Crystal record: Sc4SiSe3 (Cmmm)

This crystal was modelled from Sc4GeSe3 (Cmmm) by replacing Ge by Si.

How was it computed?
r2SCAN: meta-GGA DFT (our DFT code), gave the structure
HSE06: hybrid DFT (our DFT code), relaxed for itself
PBEsol: plane-wave DFT (our DFT code), relaxed for itself

Computing times, on virtual CPUs of a shared AMD EPYC server
Method | k-points | One run
r2SCAN (our DFT code) | 6×6×9 | 53 s on 1 CPU
PBEsol (our DFT code) | 6×6×9 | 36 s on 1 CPU
MS2 (VASP) | 6×6×9 | not given
MVS (VASP) | 6×6×9 | not given
HSE06 (our DFT code) | 5×5×7 | 50 s on 4 CPUs
One run is the wall time to compute the 8-atom cell from scratch, at fixed geometry with those k-points, plus any analysis of its bands, orbitals and charges, which differs between methods.

HSE06 tends to make a metal's bands too wide and its moments too large, so a GGA is often nearer to measurement. The density of states is a broadened average over interpolated bands, and can be 20% or more from the value at the Fermi level itself.

Where are the atoms?
The crystal is orthorhombic (Cmmm). Its primitive cell in fractional coordinates:
a, b, c = 6.721, 6.721, 3.849 Å; α, β, γ = 90°, 90°, 109.23°
Sc 0.2645 0.2645 0
Sc 0.7355 0.7355 0
Sc 0.7394 0.2606 0.5
Sc 0.2606 0.7394 0.5
Si 0.5 0.5 0.5
Se 0 0 0.5
Se 0 0.5 0
Se 0.5 0 0

What does the calculation predict?
Property | Method and value
Formation energy (eV/atom) | r2SCAN gives −1.639, HSE06 gives −1.599, PBEsol gives −1.500
Volume per atom (Å³) | r2SCAN gives 20.52, HSE06 gives 20.33, PBEsol gives 19.75
Bulk modulus (GPa) | r2SCAN gives 83, HSE06 gives 85, PBEsol gives 86
Density of states at E_F (states/eV per atom) | r2SCAN gives 0.43, HSE06 gives 0.31, PBEsol gives 0.43
Shear modulus (GPa) | r2SCAN gives 55, HSE06 gives 55, PBEsol gives 53
Debye temperature from elasticity (K) | r2SCAN gives 420, HSE06 gives 420, PBEsol gives 412

It has no band gap in r2SCAN, and the states at the Fermi level are mainly Sc d. It has none in HSE06 either.

What is known of its stability?
At 0 K, PBEsol finds no imaginary vibration at the zone centre.